Computed properties of Mo4SSe5Te2 (Pm)

The starting structure is that of Mo2Se3Te (P3m1), with 1/6 of the Se replaced by S in one ordered arrangement.

Structure relaxed by PBE+D3(BJ) in the program GPAW. Also run on that structure: the hybrid HSE06 (VASP). Relaxed separately: the machine-learned potential PET-OMAD-S+D3(BJ).

Computing times, on virtual CPUs of a shared server
Method | k-points | One run
PBE+D3(BJ) (GPAW) | 4×7×2 | 3.4 min on 2 CPUs
revTPSS (VASP) | 4×7×2 | not given
HSE06 (VASP) | 2×4×1 | not given
PET-OMAD-S+D3(BJ) | n/a | under 1 s on 1 CPU
One run is the wall time to compute the 12-atom cell from scratch, at fixed geometry with those k-points, plus any analysis of its bands, orbitals and charges, which differs between methods.

The HSE06 k-mesh misses a band edge, which was reached by a step of 0.26 eV along the PBE+D3(BJ) bands. Spin-orbit coupling is left out of the properties listed below, though the crystal holds Te. The formation energy's elemental references include the S8 molecule.

The crystal is monoclinic (Pm). Its primitive cell in fractional coordinates:
a, b, c = 5.734, 3.311, 12.871 Å; α, β, γ = 90°, 90.01°, 90°
S 0.5005 0.5 0.379
Se 0.1662 0.5 0.8742
Se 0.1673 0.5 0.6161
Se 0.9999 0 0.3912
Se 0.6669 0 0.8743
Se 0.6656 0 0.6158
Mo 0.9997 0 0.7451
Mo 0.171 0.5 0.2638
Mo 0.5 0.5 0.7455
Mo 0.6628 0 0.2637
Te 0.9996 0 0.1172
Te 0.5005 0.5 0.114

At 0 K, PET-OMAD-S+D3(BJ) finds no imaginary vibration in a supercell of 24 atoms.

Band gap (eV): PBE+D3(BJ) gives 0.46, HSE06 gives 0.94
Formation energy (eV/atom): PBE+D3(BJ) gives −0.605, PET-OMAD-S+D3(BJ) gives −0.617
Volume per atom (Å³): PBE+D3(BJ) gives 20.36, PET-OMAD-S+D3(BJ) gives 19.35
Bulk modulus (GPa): PET-OMAD-S+D3(BJ) gives 69
Harmonic-mean hole mass (m_e): PBE+D3(BJ) gives 1.15

In PBE+D3(BJ) the gap is indirect; the conduction edge is mainly Mo d.